Relaxed structures: Ni2AgAl5

In Ni2AgAl5, every Ag atom was replaced by Cu, Rh or Au. Each began in the structure of Ni2AgAl5, and the atoms and the lattice relaxed within its symmetry.

Ni2AgAl5 (P2), relaxed in PBEsol (VASP):
{"group": "P2", "cell": {"a": 4.646, "b": 5.281, "c": 4.736, "beta": 106.25}, "sites": [["Ag", "1c", 0.5, 0.7489, 0], ["Al", "1a", 0, 0.5318, 0], ["Al", "1b", 0, 0.2289, 0.5], ["Al", "1c", 0.5, 0.2362, 0], ["Al", "1d", 0.5, 0.4958, 0.5], ["Al", "1d", 0.5, 0.986, 0.5], ["Ni", "1a", 0, 0.039, 0], ["Ni", "1b", 0, 0.7333, 0.5]]}

Ni2CuAl5 (P2), relaxed in PBEsol (VASP):
{"group": "P2", "cell": {"a": 4.557, "b": 5.205, "c": 4.636, "beta": 106.34}, "sites": [["Al", "1a", 0, 0.5442, 0], ["Al", "1b", 0, 0.2302, 0.5], ["Al", "1c", 0.5, 0.2345, 0], ["Al", "1d", 0.5, 0.4986, 0.5], ["Al", "1d", 0.5, 0.9797, 0.5], ["Cu", "1c", 0.5, 0.7467, 0], ["Ni", "1a", 0, 0.0291, 0], ["Ni", "1b", 0, 0.7371, 0.5]]}

Ni2RhAl5 (P2), relaxed in PBEsol (VASP):
{"group": "P2", "cell": {"a": 4.567, "b": 5.221, "c": 4.645, "beta": 106.13}, "sites": [["Al", "1a", 0, 0.453, 0], ["Al", "1b", 0, 0.768, 0.5], ["Al", "1c", 0.5, 0.7695, 0], ["Al", "1d", 0.5, 0.0233, 0.5], ["Al", "1d", 0.5, 0.5011, 0.5], ["Ni", "1a", 0, 0.9583, 0], ["Ni", "1c", 0.5, 0.2623, 0], ["Rh", "1b", 0, 0.2645, 0.5]]}

Ni2AuAl5 (P2), relaxed in PBEsol (VASP):
{"group": "P2", "cell": {"a": 4.647, "b": 5.282, "c": 4.732, "beta": 106.14}, "sites": [["Al", "1a", 0, 0.5335, 0], ["Al", "1b", 0, 0.2312, 0.5], ["Al", "1c", 0.5, 0.2325, 0], ["Al", "1d", 0.5, 0.495, 0.5], ["Al", "1d", 0.5, 0.9861, 0.5], ["Au", "1c", 0.5, 0.7439, 0], ["Ni", "1a", 0, 0.0428, 0], ["Ni", "1b", 0, 0.7349, 0.5]]}

Ni2CuAl5 (P2), held on the lattice of Ni2AgAl5, relaxed in r2SCAN (VASP):
{"group": "P2", "cell": {"a": 4.642, "b": 5.289, "c": 4.732, "beta": 106.3}, "sites": [["Al", "1a", 0, 0.5433, 0], ["Al", "1b", 0, 0.2303, 0.5], ["Al", "1c", 0.5, 0.2343, 0], ["Al", "1d", 0.5, 0.499, 0.5], ["Al", "1d", 0.5, 0.9805, 0.5], ["Cu", "1c", 0.5, 0.746, 0], ["Ni", "1a", 0, 0.0305, 0], ["Ni", "1b", 0, 0.7361, 0.5]]}

Ni2CuAl5 (P2), held on the lattice of Ni2AgAl5, relaxed in PBEsol (VASP):
{"group": "P2", "cell": {"a": 4.646, "b": 5.281, "c": 4.737, "beta": 106.25}, "sites": [["Al", "1a", 0, 0.5463, 0], ["Al", "1b", 0, 0.2291, 0.5], ["Al", "1c", 0.5, 0.2336, 0], ["Al", "1d", 0.5, 0.4985, 0.5], ["Al", "1d", 0.5, 0.9794, 0.5], ["Cu", "1c", 0.5, 0.7462, 0], ["Ni", "1a", 0, 0.0306, 0], ["Ni", "1b", 0, 0.7362, 0.5]]}
